Computed properties of CaY2Al9 (R-3m)

This crystal was built from LaY2Al9 (R-3m) by replacing La by Ca.

Structure relaxed by r2SCAN in our DFT code. Relaxed separately: PBEsol (our DFT code).

Computing times, on virtual CPUs of a shared AMD EPYC server
Method | k-points | One run
r2SCAN (our DFT code) | 7×7×7 | 73 s on 1 CPU
PBEsol (our DFT code) | 7×7×7 | 34 s on 1 CPU
revTPSS (VASP) | 7×7×7 | not given
M06-SX (VASP) | 6×6×6 | not given
HSE06 (our DFT code) | 7×7×7 | 55 s on 8 CPUs
One run is the wall time to compute the 12-atom cell from scratch, at fixed geometry with those k-points, plus any analysis of its bands, orbitals and charges, which differs between methods. M06-SX (VASP) takes its exact exchange from every second k-point along each axis.

The resistivity is only the part that phonons cause in a perfect, ordered crystal, by the Boltzmann equation with harmonic phonons and no thermal expansion. In tests, half of 74 compounds measured 1.1 to 2 times r2SCAN's value, or 1.2 to 2.1 times PBEsol's, in part from their defects. A quarter measured more, carbides often several times as much, and a few about a third less than was computed. The mean over directions is the inverse of the mean conductivity, and is near a polycrystal's value.

Property | Method and value
Formation energy (eV/atom) | r2SCAN gives −0.373, PBEsol gives −0.345
Volume per atom (Å³) | r2SCAN gives 19.79, PBEsol gives 19.55
Resistivity from phonons at 300 K (mean over directions), in μΩ cm | r2SCAN gives 33.6, PBEsol gives 34.6
Bulk modulus (GPa) | PBEsol gives 74

It has no band gap in r2SCAN, and the states at the Fermi level are mainly Al p and Y d. It has none in M06-SX or HSE06 either.

At 0 K, r2SCAN finds no imaginary vibration in a supercell of 96 atoms, though the machine-learned potential SevenNet-l3i5 finds it unstable, with imaginary vibration in a supercell of 48 atoms (down to 61i cm⁻¹).

Trigonal, R-3m (No. 166, hexagonal axes), with a = 5.601 Å, c = 26.228 Å
Al 3b (0, 0, 1/2), 6c (0, 0, 0.3358), 18h (0.5037, 0.0075, 0.0843)
Y 6c (0, 0, 0.1424)
Ca 3a (0, 0, 0)